Relaxed structures: Pd2AgS3

In Pd2AgS3, a fraction x of the Pd atoms was replaced by Pt. Every composition used one cell of 12 atoms with 4 of these sites, and the atoms and the lattice relaxed.

Pd2AgS3 (P-3m1), relaxed in PBEsol (our DFT code):
{"group": "P-3m1", "cell": {"a": 6.992, "c": 4.992}, "sites": [["Ag", "2d", "1/3", "2/3", 0.3845], ["Pd", "1a", 0, 0, 0], ["Pd", "3e", 0, 0.5, 0], ["S", "6i", 0.1734, 0.3468, 0.7597]]}

Pd2AgS3 (P-3m1), relaxed in optB88-vdW (VASP):
{"group": "P-3m1", "cell": {"a": 7.087, "c": 5.115}, "sites": [["Ag", "2d", "1/3", "2/3", 0.3801], ["Pd", "1a", 0, 0, 0], ["Pd", "3e", 0, 0.5, 0], ["S", "6i", 0.1731, 0.3462, 0.7604]]}

Pd2AgS3 (P-3m1), relaxed in r2SCAN+SOC (our DFT code):
{"group": "P-3m1", "cell": {"a": 7.032, "c": 5.16}, "sites": [["Ag", "2d", "1/3", "2/3", 0.3837], ["Pd", "1a", 0, 0, 0], ["Pd", "3e", 0, 0.5, 0], ["S", "6i", 0.1731, 0.3462, 0.7652]]}

Pd2AgS3 (P-3m1), relaxed in TPSSh (VASP):
{"group": "P-3m1", "cell": {"a": 6.963, "c": 5.244}, "sites": [["Ag", "2d", "1/3", "2/3", 0.3833], ["Pd", "1a", 0, 0, 0], ["Pd", "3e", 0, 0.5, 0], ["S", "6i", 0.1723, 0.3446, 0.7642]]}

Pd3PtAg2S6 (P-3m1), relaxed in PBEsol (our DFT code):
{"group": "P-3m1", "cell": {"a": 6.995, "c": 5.033}, "sites": [["Ag", "2d", "1/3", "2/3", 0.3805], ["Pd", "3e", 0, 0.5, 0], ["Pt", "1a", 0, 0, 0], ["S", "6i", 0.1726, 0.3452, 0.763]]}

Pd3PtAg2S6 (P-3m1), relaxed in r2SCAN (our DFT code):
{"group": "P-3m1", "cell": {"a": 7.029, "c": 5.209}, "sites": [["Ag", "2d", "1/3", "2/3", 0.3788], ["Pd", "3e", 0, 0.5, 0], ["Pt", "1a", 0, 0, 0], ["S", "6i", 0.172, 0.3439, 0.7686]]}

Pd3PtAg2S6 (P-3m1), relaxed in r2SCAN+SOC (our DFT code):
{"group": "P-3m1", "cell": {"a": 7.026, "c": 5.214}, "sites": [["Ag", "2d", "1/3", "2/3", 0.3786], ["Pd", "3e", 0, 0.5, 0], ["Pt", "1a", 0, 0, 0], ["S", "6i", 0.172, 0.344, 0.7684]]}

Pd3PtAg2S6 (P-3m1), relaxed in TPSSh (VASP):
{"group": "P-3m1", "cell": {"a": 6.978, "c": 5.276}, "sites": [["Ag", "2d", "1/3", "2/3", 0.3788], ["Pd", "3e", 0, 0.5, 0], ["Pt", "1a", 0, 0, 0], ["S", "6i", 0.1716, 0.3432, 0.7678]]}

PdPtAgS3 (C2/m), relaxed in PBEsol (our DFT code):
{"group": "C2/m", "cell": {"a": 12.164, "b": 7.013, "c": 5.022, "beta": 91.02}, "sites": [["Ag", "4i", 0.1686, 0.5, 0.3798], ["Pd", "4e", 0.25, 0.25, 0], ["Pt", "2a", 0, 0, 0], ["Pt", "2b", 0, 0.5, 0], ["S", "4i", 0.1747, 0, 0.2367], ["S", "8j", 0.0844, 0.2589, 0.7641]]}

PdPtAgS3 (C2/m), relaxed in r2SCAN (our DFT code):
{"group": "C2/m", "cell": {"a": 12.229, "b": 7.043, "c": 5.195, "beta": 91.12}, "sites": [["Ag", "4i", 0.1686, 0.5, 0.3781], ["Pd", "4e", 0.25, 0.25, 0], ["Pt", "2a", 0, 0, 0], ["Pt", "2b", 0, 0.5, 0], ["S", "4i", 0.1742, 0, 0.2318], ["S", "8j", 0.0838, 0.2585, 0.7703]]}

PdPtAgS3 (C2/m), relaxed in optB88-vdW (VASP):
{"group": "C2/m", "cell": {"a": 12.329, "b": 7.104, "c": 5.145, "beta": 90.95}, "sites": [["Ag", "4i", 0.1687, 0.5, 0.3755], ["Pd", "4e", 0.25, 0.25, 0], ["Pt", "2a", 0, 0, 0], ["Pt", "2b", 0, 0.5, 0], ["S", "4i", 0.1742, 0, 0.2366], ["S", "8j", 0.0843, 0.2586, 0.7648]]}

PdPtAgS3 (C2/m), relaxed in r2SCAN+SOC (our DFT code):
{"group": "C2/m", "cell": {"a": 12.224, "b": 7.038, "c": 5.202, "beta": 91.27}, "sites": [["Ag", "4i", 0.1687, 0.5, 0.3777], ["Pd", "4e", 0.25, 0.25, 0], ["Pt", "2a", 0, 0, 0], ["Pt", "2b", 0, 0.5, 0], ["S", "4i", 0.1744, 0, 0.2322], ["S", "8j", 0.0835, 0.2586, 0.7702]]}

PdPtAgS3 (C2/m), relaxed in TPSSh (VASP):
{"group": "C2/m", "cell": {"a": 12.135, "b": 7.0, "c": 5.261, "beta": 91.11}, "sites": [["Ag", "4i", 0.1685, 0.5, 0.378], ["Pd", "4e", 0.25, 0.25, 0], ["Pt", "2a", 0, 0, 0], ["Pt", "2b", 0, 0.5, 0], ["S", "4i", 0.1738, 0, 0.2322], ["S", "8j", 0.0835, 0.2578, 0.7694]]}

PdPt3Ag2S6 (C2/m), relaxed in PBEsol (our DFT code):
{"group": "C2/m", "cell": {"a": 12.177, "b": 7.051, "c": 5.008, "beta": 91.1}, "sites": [["Ag", "4i", 0.1647, 0.5, 0.6207], ["Pd", "2b", 0, 0.5, 0], ["Pt", "2a", 0, 0, 0], ["Pt", "4e", 0.25, 0.25, 0], ["S", "4i", 0.1707, 0, 0.765], ["S", "8j", 0.0884, 0.2593, 0.2358]]}

PdPt3Ag2S6 (C2/m), relaxed in r2SCAN (our DFT code):
{"group": "C2/m", "cell": {"a": 12.228, "b": 7.089, "c": 5.176, "beta": 91.12}, "sites": [["Ag", "4i", 0.1649, 0.5, 0.6223], ["Pd", "2b", 0, 0.5, 0], ["Pt", "2a", 0, 0, 0], ["Pt", "4e", 0.25, 0.25, 0], ["S", "4i", 0.1705, 0, 0.7719], ["S", "8j", 0.0884, 0.2582, 0.2302]]}

PdPt3Ag2S6 (C2/m), relaxed in r2SCAN+SOC (our DFT code):
{"group": "C2/m", "cell": {"a": 12.218, "b": 7.086, "c": 5.179, "beta": 91.16}, "sites": [["Ag", "4i", 0.1651, 0.5, 0.623], ["Pd", "2b", 0, 0.5, 0], ["Pt", "2a", 0, 0, 0], ["Pt", "4e", 0.25, 0.25, 0], ["S", "4i", 0.1705, 0, 0.7717], ["S", "8j", 0.0885, 0.2582, 0.2305]]}

PdPt3Ag2S6 (C2/m), relaxed in TPSSh (VASP):
{"group": "C2/m", "cell": {"a": 12.159, "b": 7.04, "c": 5.242, "beta": 91.31}, "sites": [["Ag", "4i", 0.1646, 0.5, 0.6229], ["Pd", "2b", 0, 0.5, 0], ["Pt", "2a", 0, 0, 0], ["Pt", "4e", 0.25, 0.25, 0], ["S", "4i", 0.1696, 0, 0.7711], ["S", "8j", 0.0885, 0.2575, 0.2306]]}

Pt2AgS3 (P-3m1), relaxed in HSE06 (our DFT code):
{"group": "P-3m1", "cell": {"a": 7.059, "c": 5.295}, "sites": [["Ag", "2d", "1/3", "2/3", 0.3798], ["Pt", "1a", 0, 0, 0], ["Pt", "3e", 0, 0.5, 0], ["S", "6i", 0.1719, 0.3439, 0.7792]]}

Pt2AgS3 (P-3m1), relaxed in r2SCAN+SOC (our DFT code):
{"group": "P-3m1", "cell": {"a": 7.091, "c": 5.159}, "sites": [["Ag", "2d", "1/3", "2/3", 0.376], ["Pt", "1a", 0, 0, 0], ["Pt", "3e", 0, 0.5, 0], ["S", "6i", 0.1727, 0.3454, 0.7711]]}

Pt2AgS3 (P-3m1), relaxed in TPSSh (VASP):
{"group": "P-3m1", "cell": {"a": 7.052, "c": 5.22}, "sites": [["Ag", "2d", "1/3", "2/3", 0.3766], ["Pt", "1a", 0, 0, 0], ["Pt", "3e", 0, 0.5, 0], ["S", "6i", 0.1721, 0.3442, 0.7708]]}
